Crystal record: SnSi7C5Ge3 (Pm)

The starting structure is that of SiC (F-43m), with 3/8 of the C replaced by Ge and 1/8 of the Si replaced by Sn in one ordered arrangement.

How was it computed?
PBEsol: plane-wave DFT (VASP), gave the structure
PET-OMat-S: machine-learned potential, relaxed for itself

Computing times, on virtual CPUs of a shared server
Method | k-points | One run
PBEsol (VASP) | 6×10×3 | 3.1 min on 4 CPUs
PET-OMat-S | n/a | under 1 s on 1 CPU
One run is the wall time to compute the 16-atom cell from scratch, at fixed geometry with those k-points, plus any analysis of its bands, orbitals and charges, which differs between methods.

The density of states is a broadened average over interpolated bands, and can be 20% or more from the value at the Fermi level itself. The formation energy's elemental references include diamond-cubic C. The k-mesh alone can make changes of about 3% in the density of states, so its trend here is hardly resolved.

What does the calculation predict?
Property | PBEsol | PET-OMat-S
Formation energy (eV/atom) | 0.390 | 0.428
Volume per atom (Å³) | 13.63 | 14.42
Density of states within 0.4 eV of E_F (states/eV per atom) | 0.20 | n/a

It has no band gap in PBEsol.

What is known of its stability?
At 0 K, PET-OMat-S finds almost no stiffness against one strain. In PBEsol it is unstable against its elements.

Where are the atoms?
The crystal is monoclinic (Pm). Its primitive cell in extended XYZ format, in Å:
16
Lattice="-1.2248 6.0063 0 0 0 -3.1697 -10.2295 -6.0024 0" pbc="T T T"
C -10.264 -5.479 0
C -8.706 -0.104 -1.585
C -5.885 -0.565 0
C -3.005 0.351 -1.585
C -7.88 -3.124 0
Si -8.527 -2.234 -1.585
Si -6.096 -2.472 0
Si -1.469 4.693 0
Si -9.49 0.797 0
Si -6.79 0.039 -1.585
Si -4.15 0.65 0
Si -1.106 0.969 -1.585
Ge -10.748 -2.72 -1.585
Ge -6.053 2.258 -1.585
Ge -2.845 2.765 0
Sn -3.122 -1.797 -1.585